Sc5SbSe4Te5 (Cm)

This crystal was derived from Bi5SbSe4Te5 (Cm; itself made from Bi2Te3 by substitution) by replacing Bi by Sc.

How was it computed?
Structure relaxed by LDA in the program VASP. Relaxed separately: the machine-learned potential MACE-MPA-0.

Computing times, on virtual CPUs of a shared server
Method | k-points | One run
LDA (VASP) | 6×6×3 | 3 min on 6 CPUs
MACE-MPA-0 | n/a | under 1 s on 1 CPU
One run is the wall time to compute the 15-atom cell from scratch, at fixed geometry with those k-points, plus any analysis of its bands, orbitals and charges, which differs between methods.

Spin-orbit coupling is left out of the properties listed below, though the crystal holds Te.

What does the calculation predict?
Property | Method and value
Band gap (eV) | LDA gives 0.22
Formation energy (eV/atom) | LDA gives −1.212, MACE-MPA-0 gives −1.230
Volume per atom (Å³) | LDA gives 26.36, MACE-MPA-0 gives 29.95
Bulk modulus (GPa) | MACE-MPA-0 gives 17

What is known of its stability?
At 0 K, MACE-MPA-0 finds no imaginary vibration in a supercell of 60 atoms.

Where are the atoms?
The crystal is monoclinic, Cm (No. 8), with a = 20.585 Å, b = 3.943 Å, c = 10.617 Å, β = 113.4°. Its sites are Se 2a (0.5104, 0, 0.3206), 2a (0.1798, 0, 0.3257), 2a (0.8237, 0, 0.6895), 2a (0.3356, 0, 0.0126); Sb 2a (0.0650, 0, 0.7734); Te 2a (0.0017, 0, 0.0022), 2a (0.1634, 0, 0.6497), 2a (0.6680, 0, 0.0034), 2a (0.8514, 0, 0.3520), 2a (0.4637, 0, 0.6267); Sc 2a (0.3992, 0, 0.8305), 2a (0.2606, 0, 0.1882), 2a (0.9294, 0, 0.1884), 2a (0.7498, 0, 0.8371), 2a (0.5982, 0, 0.2001). Sb has 6 Te at 2.82 to 3.20 Å.